Relaxed structures: Zn4SSe3

In Zn4SSe3, every Zn atom was replaced by Mg, Mn or Hg. Each began in the structure of Zn4SSe3, and the atoms and the lattice relaxed within its symmetry.

Zn4SSe3 (Cm), relaxed in PBE0+SOC:
{"group": "Cm", "cell": {"a": 13.194, "b": 3.977, "c": 6.891, "beta": 100.04}, "sites": [["S", "2a", 0.1883, 0.5, 0.5633], ["Se", "2a", 0.1874, 0, 0.0619], ["Se", "2a", 0.4358, 0, 0.8083], ["Se", "2a", 0.4384, 0.5, 0.3163], ["Zn", "2a", 0.0072, 0.5, 0.5019], ["Zn", "2a", 0.2463, 0, 0.7391], ["Zn", "2a", 0.2483, 0.5, 0.2594], ["Zn", "2a", 0.4982, 0.5, 0.9998]]}

Mg4SSe3 (Cm), relaxed in r2SCAN:
{"group": "Cm", "cell": {"a": 13.779, "b": 4.154, "c": 7.195, "beta": 100.07}, "sites": [["Mg", "2a", 0.0071, 0.5, 0.5023], ["Mg", "2a", 0.246, 0, 0.739], ["Mg", "2a", 0.2487, 0.5, 0.2594], ["Mg", "2a", 0.4983, 0.5, 0.9995], ["S", "2a", 0.1884, 0.5, 0.5634], ["Se", "2a", 0.1875, 0, 0.0618], ["Se", "2a", 0.4355, 0, 0.808], ["Se", "2a", 0.4386, 0.5, 0.3165]]}

Mg4SSe3 (Cm), relaxed in PBEsol:
{"group": "Cm", "cell": {"a": 13.755, "b": 4.146, "c": 7.182, "beta": 100.07}, "sites": [["Mg", "2a", 0.0018, 0, 0.0004], ["Mg", "2a", 0.2514, 0, 0.7403], ["Mg", "2a", 0.2542, 0.5, 0.2613], ["Mg", "2a", 0.4926, 0, 0.4976], ["S", "2a", 0.3114, 0, 0.4363], ["Se", "2a", 0.0615, 0, 0.6833], ["Se", "2a", 0.0647, 0.5, 0.1923], ["Se", "2a", 0.3124, 0.5, 0.9383]]}

Mn4SSe3 (Cm), spin-polarized, not the ground state, relaxed in PBEsol:
{"group": "Cm", "cell": {"a": 13.44, "b": 4.044, "c": 7.016, "beta": 100.01}, "sites": [["Mn", "2a", 0.0083, 0.5, 0.5034], ["Mn", "2a", 0.2443, 0, 0.7359], ["Mn", "2a", 0.2483, 0.5, 0.2619], ["Mn", "2a", 0.4992, 0.5, 0.9994], ["S", "2a", 0.1885, 0.5, 0.5639], ["Se", "2a", 0.1883, 0, 0.0615], ["Se", "2a", 0.4346, 0, 0.8077], ["Se", "2a", 0.4384, 0.5, 0.3163]]}

Hg4SSe3 (Cm), relaxed in r2SCAN:
{"group": "Cm", "cell": {"a": 14.359, "b": 4.325, "c": 7.492, "beta": 100.05}, "sites": [["Hg", "2a", 0.003, 0, 0.9996], ["Hg", "2a", 0.252, 0, 0.7425], ["Hg", "2a", 0.2531, 0.5, 0.2586], ["Hg", "2a", 0.4916, 0, 0.4989], ["S", "2a", 0.3108, 0, 0.4359], ["Se", "2a", 0.0622, 0, 0.6831], ["Se", "2a", 0.0641, 0.5, 0.1927], ["Se", "2a", 0.3133, 0.5, 0.9387]]}

Hg4SSe3 (Cm), relaxed in PBEsol:
{"group": "Cm", "cell": {"a": 14.239, "b": 4.289, "c": 7.43, "beta": 100.04}, "sites": [["Hg", "2a", 0.0024, 0, 0.9996], ["Hg", "2a", 0.252, 0, 0.7419], ["Hg", "2a", 0.2533, 0.5, 0.2594], ["Hg", "2a", 0.4919, 0, 0.4986], ["S", "2a", 0.311, 0, 0.4359], ["Se", "2a", 0.0622, 0, 0.6833], ["Se", "2a", 0.0642, 0.5, 0.1925], ["Se", "2a", 0.313, 0.5, 0.9387]]}

Mn4SSe3 (Cm), held on the lattice of Zn4SSe3, spin-polarized, relaxed in r2SCAN:
{"group": "Cm", "cell": {"a": 13.124, "b": 3.957, "c": 6.854, "beta": 100.05}, "sites": [["Mn", "2a", 0.0087, 0.5, 0.503], ["Mn", "2a", 0.2447, 0, 0.7371], ["Mn", "2a", 0.248, 0.5, 0.26], ["Mn", "2a", 0.4983, 0.5, 0.9999], ["S", "2a", 0.1897, 0.5, 0.5649], ["Se", "2a", 0.1881, 0, 0.0608], ["Se", "2a", 0.4345, 0, 0.8071], ["Se", "2a", 0.4379, 0.5, 0.3172]]}

Mn4SSe3 (Cm), held on the lattice of Zn4SSe3, spin-polarized, relaxed in PBEsol:
{"group": "Cm", "cell": {"a": 13.048, "b": 3.934, "c": 6.814, "beta": 100.05}, "sites": [["Mn", "2a", 0.0001, 0, 0.9987], ["Mn", "2a", 0.0086, 0.5, 0.5048], ["Mn", "2a", 0.2428, 0, 0.7335], ["Mn", "2a", 0.2484, 0.5, 0.263], ["S", "2a", 0.1885, 0.5, 0.5641], ["Se", "2a", 0.1894, 0, 0.0615], ["Se", "2a", 0.4336, 0, 0.8081], ["Se", "2a", 0.4387, 0.5, 0.3162]]}
